Cs2SnGeBr6 (P4/mmm)

The starting structure is that of CsSnBr3 (Pm-3m), with half of the Sn replaced by Ge in one ordered arrangement.

Structure relaxed by PBEsol in the program VASP. Also run on that structure: the hybrid HSE06 (VASP). Relaxed separately: the machine-learned potential PET-OMat-S.

Computing times, on virtual CPUs of a shared server
Method | k-points | One run
PBEsol (VASP) | 5×5×2 | not given
r2SCAN (GPAW) | 5×5×2 | 3.5 min on 6 CPUs
HSE06 (VASP) | 3×3×1 | not given
PET-OMat-S | n/a | under 1 s on 1 CPU
One run is the wall time to compute the 10-atom cell from scratch, at fixed geometry with those k-points, plus any analysis of its bands, orbitals and charges, which differs between methods.

A machine-learned potential finds that this structure, once disturbed, distorts and gains at least 18 meV per atom. The formation energy's elemental references include the Br2 molecule.

The crystal is tetragonal (P4/mmm). Its primitive cell in extended XYZ format, in Å:
10
Lattice="5.6194 0 0 0 5.6194 0 0 0 11.2658" pbc="T T T"
Ge 2.81 2.81 5.633
Br 0 2.81 0
Br 2.81 0 0
Br 2.81 2.81 8.356
Br 0 2.81 5.633
Br 2.81 0 5.633
Br 2.81 2.81 2.91
Sn 2.81 2.81 0
Cs 0 0 8.344
Cs 0 0 2.922

Sn has 6 Br at 2.81 to 2.91 Å; Ge has 6 Br at 2.72 to 2.81 Å.

Property | Method and value
Band gap (eV) | PBEsol gives 0.00, HSE06 gives 0.29
Formation energy (eV/atom) | PBEsol gives −1.299, PET-OMat-S gives −1.303
Volume per atom (Å³) | PBEsol gives 35.58, PET-OMat-S gives 38.33
Bulk modulus (GPa) | PET-OMat-S gives 21

It has no band gap in PBEsol.

The measured band gap is 1.9 eV (Hooper et al., 2026; on samples of about this composition whose sites are disordered), while HSE06 gives 0.29 eV.

At 0 K, PET-OMat-S finds it unstable, with imaginary vibration at the zone centre (down to 118i cm⁻¹).